Relaxed structures: FeNbSe4

Sheets with different numbers of (100) layers were taken from layered FeNbSe4, stacked as in the bulk. Indices refer to the conventional cell of the ordered crystal (Cm). On the hexagonal axes of the simpler crystal in which Fe and Nb aren't told apart, (100) is of the type {0001}. Each sheet stands free in vacuum, and its atoms and in-plane lattice relaxed.

A sheet of FeNbSe4 (Cm), 1 layer, relaxed in PBE+D3(BJ):
6
Lattice="3.3776 0 0 0 5.5636 0 0 0 16.3732" pbc="T T F"
Se 1.689 4.727 6.475
Se 0 1.741 6.671
Fe 1.689 0.886 8.176
Nb 0 3.796 8.176
Se 0 1.741 9.682
Se 1.689 4.727 9.878

A sheet of FeNbSe4 (Cm), 2 layers, relaxed in PBE+D3(BJ) (doubtful):
12
Lattice="3.3773 0 0 0 5.5666 0 0 0 22.6296" pbc="T T F"
Se 1.689 4.744 6.466
Se 0 1.752 6.665
Fe 1.689 0.897 8.169
Nb 0 3.809 8.166
Se 0 1.76 9.672
Se 1.689 4.725 9.864
Se 0 0.074 12.763
Se 1.689 2.663 12.917
Fe 0 1.811 14.439
Nb 1.689 4.707 14.447
Se 1.689 2.657 15.944
Se 0 0.085 16.143

A sheet of FeNbSe4 (Cm), 3 layers, relaxed in PBE+D3(BJ) (doubtful):
18
Lattice="3.3769 0 0 0 5.568 0 0 0 28.8861" pbc="T T F"
Se 1.688 4.75 6.462
Se 0 1.758 6.661
Fe 1.688 0.902 8.164
Nb 0 3.815 8.162
Se 0 1.766 9.668
Se 1.688 4.731 9.86
Se 0 0.083 12.754
Se 1.688 2.669 12.91
Fe 0 1.817 14.431
Nb 1.688 4.715 14.436
Se 1.688 2.67 15.933
Se 0 0.076 16.13
Se 1.688 1 19.025
Se 0 3.59 19.178
Nb 0 0.067 20.708
Fe 1.688 2.737 20.701
Se 0 3.584 22.205
Se 1.688 1.012 22.404

A sheet of FeNbSe4 (Cm), 5 layers, relaxed in PBE+D3(BJ) (doubtful):
30
Lattice="3.377 0 0 0 5.5709 0 0 0 41.399" pbc="T T F"
Se 1.689 4.757 6.491
Se 0 1.763 6.69
Fe 1.689 0.907 8.193
Nb 0 3.82 8.191
Se 0 1.771 9.696
Se 1.689 4.737 9.888
Se 0 0.092 12.77
Se 1.689 2.679 12.925
Fe 0 1.826 14.446
Nb 1.689 4.725 14.45
Se 1.689 2.68 15.947
Se 0 0.083 16.143
Se 1.689 1.015 19.013
Se 0 3.602 19.166
Nb 0 0.077 20.693
Fe 1.689 2.749 20.688
Se 0 3.603 22.189
Se 1.689 1.007 22.385
Se 0 1.936 25.256
Se 1.689 4.523 25.408
Nb 1.689 0.998 26.935
Fe 0 3.67 26.93
Se 1.689 4.524 28.432
Se 0 1.928 28.628
Se 1.689 2.851 31.51
Se 0 5.443 31.661
Nb 0 1.917 33.192
Fe 1.689 4.589 33.184
Se 0 5.436 34.689
Se 1.689 2.863 34.888
